Relaxed structures: MoSeTe

Shear strain was applied to MoSeTe between [11-20] and [0001]. The strain is the decrease of the right angle between them, in hundredths of a radian. Only the atoms relaxed in the strained cells.

MoSeTe (P-6m2), +1.5% shear strain between [11-20] and [0001], relaxed in rVV10 (doubtful):
{"group": "C2", "cell": {"a": 3.474, "b": 6.017, "c": 13.68, "beta": 90.86}, "sites": [["Mo", "2a", 0, 0.9994, 0], ["Mo", "2b", 0, 0.3339, 0.5], ["Se", "4c", 0.0066, 0.0006, 0.6206], ["Te", "4c", 0.0076, 0.3327, 0.1369]]}

MoSeTe (P-6m2), +3% shear strain between [11-20] and [0001], relaxed in rVV10 (doubtful):
{"group": "C2", "cell": {"a": 3.475, "b": 6.017, "c": 13.681, "beta": 91.72}, "sites": [["Mo", "2a", 0, 0.9975, 0], ["Mo", "2b", 0, 0.3358, 0.5], ["Se", "4c", 0.0133, 0.0025, 0.6206], ["Te", "4c", 0.0152, 0.3308, 0.1369]]}

MoSeTe (P-6m2), +4.5% shear strain between [11-20] and [0001], relaxed in rVV10 (doubtful):
{"group": "C2", "cell": {"a": 3.475, "b": 6.017, "c": 13.683, "beta": 92.58}, "sites": [["Mo", "2a", 0, 0.9946, 0], ["Mo", "2b", 0, 0.3387, 0.5], ["Se", "4c", 0.0201, 0.0054, 0.6206], ["Te", "4c", 0.0229, 0.3279, 0.1369]]}
